Relaxed structures: Mg6S5Se

In Mg6S5Se, every S atom was replaced by O or Te. Each began in the structure of Mg6S5Se, and the atoms and the lattice relaxed within its symmetry.

Mg6S5Se (C2/m), relaxed in HSE06 (VASP):
{"group": "C2/m", "cell": {"a": 6.409, "b": 11.102, "c": 6.407, "beta": 109.46}, "sites": [["Mg", "4i", 0.2429, 0.5, 0.2538], ["Mg", "8j", 0.2448, 0.3291, 0.7474], ["S", "2d", 0, 0.5, 0.5], ["S", "4g", 0, 0.3336, 0], ["S", "4h", 0, 0.1666, 0.5], ["Se", "2a", 0, 0, 0]]}

Mg6S5Se (C2/m), relaxed in r2SCAN (VASP):
{"group": "C2/m", "cell": {"a": 6.418, "b": 11.116, "c": 6.416, "beta": 109.47}, "sites": [["Mg", "4i", 0.2431, 0.5, 0.2538], ["Mg", "8j", 0.245, 0.3292, 0.7474], ["S", "2d", 0, 0.5, 0.5], ["S", "4g", 0, 0.3336, 0], ["S", "4h", 0, 0.1666, 0.5], ["Se", "2a", 0, 0, 0]]}

Mg6S5Se (C2/m), relaxed in vdW-DF2 (VASP):
{"group": "C2/m", "cell": {"a": 6.546, "b": 11.339, "c": 6.543, "beta": 109.47}, "sites": [["Mg", "4i", 0.2421, 0.5, 0.2543], ["Mg", "8j", 0.2444, 0.3287, 0.7475], ["S", "2d", 0, 0.5, 0.5], ["S", "4g", 0, 0.3337, 0], ["S", "4h", 0, 0.1672, 0.5], ["Se", "2a", 0, 0, 0]]}

Mg6O5Se (C2/m), relaxed in PBEsol (VASP):
{"group": "C2/m", "cell": {"a": 5.495, "b": 9.551, "c": 5.44, "beta": 109.6}, "sites": [["Mg", "4i", 0.224, 0.5, 0.2774], ["Mg", "8j", 0.2247, 0.3129, 0.7463], ["O", "2d", 0, 0.5, 0.5], ["O", "4g", 0, 0.3326, 0], ["O", "4h", 0, 0.1714, 0.5], ["Se", "2a", 0, 0, 0]]}

Mg6O5Se (C2/m), relaxed in r2SCAN (VASP):
{"group": "C2/m", "cell": {"a": 5.479, "b": 9.539, "c": 5.425, "beta": 109.48}, "sites": [["Mg", "4i", 0.2233, 0.5, 0.2764], ["Mg", "8j", 0.2256, 0.3132, 0.7461], ["O", "2d", 0, 0.5, 0.5], ["O", "4g", 0, 0.3325, 0], ["O", "4h", 0, 0.1723, 0.5], ["Se", "2a", 0, 0, 0]]}

Mg6Te5Se (C2/m), relaxed in PBEsol (VASP):
{"group": "C2/m", "cell": {"a": 7.148, "b": 12.379, "c": 7.14, "beta": 109.47}, "sites": [["Mg", "4i", 0.2351, 0, 0.7545], ["Mg", "8j", 0.2392, 0.1586, 0.2426], ["Se", "2a", 0, 0, 0], ["Te", "2d", 0, 0.5, 0.5], ["Te", "4g", 0, 0.3331, 0], ["Te", "4h", 0, 0.1687, 0.5]]}

Mg6Te5Se (C2/m), relaxed in vdW-DF2 (VASP):
{"group": "C2/m", "cell": {"a": 7.392, "b": 12.81, "c": 7.381, "beta": 109.43}, "sites": [["Mg", "4i", 0.2346, 0, 0.7549], ["Mg", "8j", 0.2389, 0.1583, 0.2431], ["Se", "2a", 0, 0, 0], ["Te", "2d", 0, 0.5, 0.5], ["Te", "4g", 0, 0.3323, 0], ["Te", "4h", 0, 0.1659, 0.5]]}
